Monoclinic Cd4HfGeO8 from first principles

Cd4HfGeO8 was built from Zn4SnGeO8 (C2/m; itself made from Zn2SnO4 by substitution) by replacing Sn by Hf, then replacing Zn by Cd.

r2SCAN: meta-GGA DFT (VASP), gave the structure
HSE06: hybrid DFT (VASP), at the r2SCAN geometry
PBEsol: plane-wave DFT (Quantum ESPRESSO), relaxed for itself

Computing times, on virtual CPUs of a shared Intel Xeon server
Method | k-points | One run
r2SCAN (VASP) | 6×6×6 | not given
r2SCAN (GPAW) | 6×6×6 | 18 min on 8 CPUs
PBEsol (Quantum ESPRESSO) | 6×6×6 | not given
HSE06 (VASP) | 3×3×3 | not given
One run is the wall time to compute the 14-atom cell from scratch, at fixed geometry with those k-points, plus any analysis of its bands, orbitals and charges, which differs between methods. Semilocal runs correct the energies, forces and stresses of HSE06 (VASP) for a coarse k-mesh, and a single run's time leaves them out.

The HSE06 k-mesh is coarse, which can put its gap about 0.1 eV off.

Band gap (eV): r2SCAN gives 1.15, HSE06 gives 2.19, PBEsol gives 0.65
Formation energy (eV/atom): r2SCAN gives −1.895, PBEsol gives −1.703
Volume per atom (Å³): r2SCAN gives 13.49, PBEsol gives 13.39
Harmonic-mean electron mass (m_e): r2SCAN gives 0.245

In r2SCAN the gap is indirect; the valence edge is mainly O p; the conduction edge is mainly Cd s and O s. HLE16 in the program VASP disagrees on the harmonic-mean electron mass, giving 0.336 m_e.

At 0 K, the machine-learned potential SevenNet-l3i5 finds no imaginary vibration at the zone centre.

The crystal is monoclinic (C2/m). Its primitive cell in extended XYZ format, in Å:
14
Lattice="5.7097 -3.1778 0.2059 5.7097 3.1778 0.2059 -3.7049 0 5.0712" pbc="T T T"
O 0.473 0 4.209
O 2.226 0 1.525
O 4.829 1.34 1.414
O 4.829 -1.34 1.414
O 2.886 1.34 4.069
O 2.886 -1.34 4.069
O 5.488 0 3.958
O 7.241 0 1.274
Cd 7.578 0 3.49
Cd 0.137 0 1.993
Cd 2.855 1.589 0.103
Cd 2.855 -1.589 0.103
Ge 5.71 0 0.206
Hf 3.857 0 2.742

Hf has 6 O at 2.03 to 2.12 Å; Ge has 6 O at 1.87 to 2.01 Å.